Relaxed structures: Si3N4

A uniaxial stress strained Si3N4 along [11-20]. Positive strain is tensile. The atoms and the rest of the lattice relaxed, so that the only stress is the imposed one.

Si3N4 (P63/m), +1% uniaxial strain along [11-20], relaxed in PBE (Quantum ESPRESSO):
{"group": "P2_1/m", "cell": {"a": 7.66, "b": 2.924, "c": 7.66, "beta": 119.29}, "sites": [["N", "2e", 0.0301, 0.25, 0.7027], ["N", "2e", 0.3011, 0.25, 0.332], ["N", "2e", 0.3308, 0.75, 0.0316], ["N", "2e", 0.3326, 0.75, 0.6673], ["Si", "2e", 0.1745, 0.75, 0.7711], ["Si", "2e", 0.2316, 0.75, 0.4073], ["Si", "2e", 0.408, 0.25, 0.1759]]}

Si3N4 (P63/m), +2% uniaxial strain along [11-20], relaxed in PBE (Quantum ESPRESSO):
{"group": "P2_1/m", "cell": {"a": 7.655, "b": 2.921, "c": 7.656, "beta": 118.59}, "sites": [["N", "2e", 0.0294, 0.25, 0.7045], ["N", "2e", 0.3028, 0.25, 0.3338], ["N", "2e", 0.3314, 0.75, 0.0323], ["N", "2e", 0.332, 0.75, 0.6679], ["Si", "2e", 0.1741, 0.75, 0.7733], ["Si", "2e", 0.2321, 0.75, 0.4085], ["Si", "2e", 0.4096, 0.25, 0.1767]]}

Si3N4 (P63/m), +3% uniaxial strain along [11-20], other dimensions held, relaxed in PBE (Quantum ESPRESSO):
{"group": "P2_1/m", "cell": {"a": 7.723, "b": 2.927, "c": 7.723, "beta": 118.52}, "sites": [["N", "2e", 0.0329, 0.75, 0.3316], ["N", "2e", 0.2952, 0.75, 0.9698], ["N", "2e", 0.3321, 0.25, 0.6678], ["N", "2e", 0.3339, 0.25, 0.3021], ["Si", "2e", 0.1778, 0.25, 0.4096], ["Si", "2e", 0.2258, 0.25, 0.8247], ["Si", "2e", 0.4086, 0.75, 0.231]]}
